Relaxed structures: PtHgO2

A uniaxial stress strained PtHgO2 along [010]. Positive strain is tensile. Indices refer to the conventional cell of the ordered crystal (P21/c). The atoms and the rest of the lattice relaxed, so that the only stress is the imposed one.

PtHgO2 (P21/c), -2% uniaxial strain along [010], relaxed in PBEsol (VASP):
{"group": "P2_1/c", "cell": {"a": 5.072, "b": 4.374, "c": 5.44, "beta": 100.96}, "sites": [["Hg", "2a", 0, 0, 0], ["O", "4e", 0.3059, 0.7316, 0.2263], ["Pt", "2d", 0.5, 0, 0.5]]}

PtHgO2 (P21/c), -1% uniaxial strain along [010], relaxed in PBEsol (VASP):
{"group": "P2_1/c", "cell": {"a": 5.04, "b": 4.419, "c": 5.428, "beta": 100.71}, "sites": [["Hg", "2a", 0, 0, 0], ["O", "4e", 0.3063, 0.7327, 0.2268], ["Pt", "2d", 0.5, 0, 0.5]]}

PtHgO2 (P21/c), +1% uniaxial strain along [010], relaxed in PBEsol (VASP):
{"group": "P2_1/c", "cell": {"a": 4.974, "b": 4.508, "c": 5.404, "beta": 100.24}, "sites": [["Hg", "2a", 0, 0, 0], ["O", "4e", 0.3071, 0.7348, 0.2277], ["Pt", "2d", 0.5, 0, 0.5]]}

PtHgO2 (P21/c), +2% uniaxial strain along [010], relaxed in PBEsol (VASP):
{"group": "P2_1/c", "cell": {"a": 4.94, "b": 4.553, "c": 5.393, "beta": 99.96}, "sites": [["Hg", "2a", 0, 0, 0], ["O", "4e", 0.3075, 0.736, 0.2281], ["Pt", "2d", 0.5, 0, 0.5]]}

PtHgO2 (P21/c), +2% uniaxial strain along [010], other dimensions held, relaxed in PBEsol (VASP):
{"group": "P2_1/c", "cell": {"a": 5.007, "b": 4.553, "c": 5.416, "beta": 100.48}, "sites": [["Hg", "2a", 0, 0, 0], ["O", "4e", 0.3088, 0.7375, 0.2256], ["Pt", "2d", 0.5, 0, 0.5]]}
